Crystal record: YCu4Si2 (I4/mmm)

YCu4Si2 was built from YCu4Al2 (I4/mmm) by replacing Al by Si.

The geometry is from r2SCAN (our DFT code, 500 eV cutoff) under symmetry constraints. Values from PBEsol (our DFT code) and the machine-learned potential PET-OMat-S follow a separate relaxation.

Computing times, on virtual CPUs of a shared AMD EPYC server
Method | k-points | One run
r2SCAN (our DFT code) | 9×9×9 | 50 s on 1 CPU
PBEsol (our DFT code) | 9×9×9 | 31 s on 1 CPU
TM (VASP) | 9×9×9 | not given
r2SCAN+SOC (our DFT code) | 9×9×9 | 53 s on 2 CPUs
HSE06 (our DFT code) | 7×7×7 | 38 s on 4 CPUs
HSE03 (our DFT code) | 7×7×7 | 34 s on 4 CPUs
PET-OMat-S | n/a | 1.4 s on 1 CPU
One run is the wall time to compute the 7-atom cell from scratch, at fixed geometry with those k-points, plus any analysis of its bands, orbitals and charges, which differs between methods.

The density of states is a broadened average over interpolated bands, and can be 20% or more from the value at the Fermi level itself.

The crystal is tetragonal (I4/mmm). Its primitive cell in fractional coordinates:
a, b, c = 5.081, 5.081, 5.081 Å; α, β, γ = 103.82°, 103.82°, 121.48°
Si 0.75 0.25 0.5
Si 0.25 0.75 0.5
Cu 0.3081 0.3081 0.6161
Cu 0.6919 0.6919 0.3839
Cu 0.3081 0.6919 0
Cu 0.6919 0.3081 0
Y 0 0 0

Property | Method and value
Formation energy (eV/atom) | r2SCAN gives −0.176, PBEsol gives −0.231, PET-OMat-S gives −0.192
Volume per atom (Å³) | r2SCAN gives 13.94, PBEsol gives 13.77, PET-OMat-S gives 14.20
Bulk modulus (GPa) | PBEsol gives 128, PET-OMat-S gives 114
Density of states at E_F (states/eV per atom) | r2SCAN gives 0.28, PBEsol gives 0.30
Highest phonon at Γ (cm⁻¹) | PBEsol gives 421, PET-OMat-S gives 390

It has no band gap in r2SCAN. It has none in HSE06 or HSE03 either.

At 0 K, PBEsol finds an imaginary vibration in a supercell of 56 atoms, which may only come from too few k-points.